Relaxed structures: MgMnSi

Films of MgMnSi with (100) faces were cut to different thicknesses. Each has the bulk's composition, and bare surfaces. Indices refer to the conventional cell of the ordered crystal (P4/nmm). The in-plane lattice was held at the bulk's, and all atoms relaxed.

The (100) surface of MgMnSi (P4/nmm), 3.8 Å film, spin-polarized, relaxed in PBEsol:
6
Lattice="3.7853 0 0 0 6.3275 0 0 0 14.8926" pbc="T T F"
Si 0 1.449 6.388
Mn 1.893 0.109 6.598
Mg 0 4.155 6.569
Mg 1.893 2.172 8.324
Mn 0 6.219 8.295
Si 1.893 4.878 8.505

The (100) surface of MgMnSi (P4/nmm), 3.8 Å film, spin-polarized, relaxed in r2SCAN (doubtful):
6
Lattice="3.84 0 0 0 6.4343 0 0 0 14.8926" pbc="T T F"
Mn 1.92 0.067 6.436
Si 0 1.559 6.449
Mg 0 4.198 6.633
Mg 1.92 2.236 8.26
Si 1.92 4.875 8.444
Mn 0 6.367 8.457

The (100) surface of MgMnSi (P4/nmm), 5.7 Å film, spin-polarized, relaxed in PBEsol:
9
Lattice="3.7853 0 0 0 6.3275 0 0 0 16.7853" pbc="T T F"
Si 0 1.426 6.44
Mg 0 4.157 6.518
Mn 1.893 0.067 6.637
Mg 1.893 2.152 8.393
Si 1.893 4.824 8.393
Mn 0 6.322 8.393
Mn 1.893 0.067 10.148
Si 0 1.426 10.345
Mg 0 4.157 10.267

The (100) surface of MgMnSi (P4/nmm), 5.7 Å film, spin-polarized, relaxed in r2SCAN (doubtful):
9
Lattice="3.84 0 0 0 6.4343 0 0 0 16.7853" pbc="T T F"
Mn 1.92 0.076 6.399
Si 0 1.511 6.355
Mg 0 4.171 6.588
Mg 1.92 2.164 8.393
Si 1.92 4.898 8.393
Mn 0 6.433 8.393
Mg 0 4.171 10.198
Mn 1.92 0.076 10.387
Si 0 1.511 10.43

The (100) surface of MgMnSi (P4/nmm), 7.6 Å film, spin-polarized, relaxed in PBEsol:
12
Lattice="3.7853 0 0 0 6.3275 0 0 0 18.6779" pbc="T T F"
Si 0 1.445 6.417
Mg 0 4.195 6.513
Mn 1.893 0.097 6.606
Mn 0 0.007 8.398
Mg 1.893 2.159 8.38
Si 1.893 4.89 8.408
Si 0 1.438 10.27
Mg 0 4.168 10.298
Mn 1.893 6.321 10.28
Mn 0 6.23 12.072
Mg 1.893 2.132 12.165
Si 1.893 4.882 12.261

The (100) surface of MgMnSi (P4/nmm), 7.6 Å film, spin-polarized, relaxed in r2SCAN (doubtful):
12
Lattice="3.84 0 0 0 6.4343 0 0 0 18.6779" pbc="T T F"
Si 0 1.559 6.345
Mn 1.92 0.117 6.371
Mg 0 4.211 6.533
Si 1.92 4.935 8.322
Mn 0 0.028 8.357
Mg 1.92 2.187 8.379
Mg 0 4.247 10.299
Mn 1.92 6.407 10.321
Si 0 1.499 10.356
Mg 1.92 2.224 12.144
Si 1.92 4.875 12.333
Mn 0 6.317 12.307

The (100) surface of MgMnSi (P4/nmm), 9.5 Å film, spin-polarized, relaxed in PBEsol:
15
Lattice="3.7853 0 0 0 6.3275 0 0 0 20.5705" pbc="T T F"
Si 0 1.418 6.419
Mg 0 4.178 6.514
Mn 1.893 0.073 6.617
Mg 1.893 2.138 8.387
Si 1.893 4.878 8.413
Mn 0 6.32 8.391
Si 0 1.403 10.285
Mg 0 4.172 10.285
Mn 1.893 6.319 10.285
Mg 1.893 2.138 12.184
Si 1.893 4.878 12.157
Mn 0 6.32 12.179
Mn 1.893 0.073 13.954
Mg 0 4.178 14.056
Si 0 1.418 14.151

The (100) surface of MgMnSi (P4/nmm), 9.5 Å film, spin-polarized, relaxed in r2SCAN (doubtful):
15
Lattice="3.84 0 0 0 6.4343 0 0 0 20.5705" pbc="T T F"
Si 0 1.523 6.305
Mn 1.92 0.085 6.353
Mg 0 4.178 6.522
Mn 0 0.003 8.336
Mg 1.92 2.165 8.331
Si 1.92 4.917 8.306
Si 0 1.491 10.285
Mg 0 4.238 10.285
Mn 1.92 6.408 10.285
Mn 0 0.003 12.234
Mg 1.92 2.165 12.24
Si 1.92 4.917 12.265
Mg 0 4.178 14.048
Mn 1.92 0.085 14.218
Si 0 1.523 14.266
